Relaxed structures: Ge2SSe

In a sheet of Ge2SSe, every Ge atom was replaced by Cd, Sn or Pb. Each began in the structure of Ge2SSe, and the atoms and the in-plane lattice relaxed within its symmetry.

A sheet of Ge2SSe, relaxed in LDA (CP2K):
4
Lattice="3.8016 0 0 0 4.0513 0 0 0 15.7302" pbc="T T F"
Se 1.901 2.948 6.575
Ge 0 0.666 6.68
S 0 0.942 9.013
Ge 1.901 2.573 9.047

A sheet of Cd2SSe, unstable to distortion according to a learned potential, relaxed in PBEsol (GPAW):
4
Lattice="3.7899 0 0 0 3.7899 0 0 0 15.7208" pbc="T T F"
Se 1.895 2.615 6.222
Cd 0 0.72 6.742
Cd 1.895 2.615 8.99
S 0 0.72 9.35

A sheet of Cd2SSe, unstable to distortion according to a learned potential, relaxed in LDA (CP2K):
4
Lattice="3.7849 0 0 0 3.7849 0 0 0 15.7208" pbc="T T F"
Se 1.892 2.611 6.236
Cd 0 0.719 6.739
Cd 1.892 2.611 8.989
S 0 0.719 9.34

A sheet of Sn2SSe, relaxed in r2SCAN (GPAW) (doubtful: it relaxed to a cell whose proportions differ from the given one's by over 8%):
4
Lattice="4.0405 0 0 0 4.5784 0 0 0 15.6819" pbc="T T F"
Sn 0 0.7 6.364
Se 2.02 3.396 6.66
S 0 1.128 8.905
Sn 2.02 2.832 9.299

A sheet of Sn2SSe, relaxed in LDA (CP2K):
4
Lattice="4.0899 0 0 0 4.2224 0 0 0 15.6819" pbc="T T F"
Sn 0 0.75 6.456
Se 2.045 3.024 6.565
S 0 0.931 8.991
Sn 2.045 2.725 9.215

A sheet of Pb2SSe, relaxed in r2SCAN (GPAW):
4
Lattice="4.2878 0 0 0 4.3572 0 0 0 15.9576" pbc="T T F"
Pb 0 0.812 6.54
Se 2.144 3.082 6.626
S 0 0.935 9.207
Pb 2.144 2.838 9.393

A sheet of Pb2SSe, relaxed in LDA (CP2K):
4
Lattice="4.1945 0 0 0 4.1978 0 0 0 15.9576" pbc="T T F"
Pb 0 0.795 6.612
Se 2.097 2.91 6.597
S 0 0.816 9.232
Pb 2.097 2.865 9.324
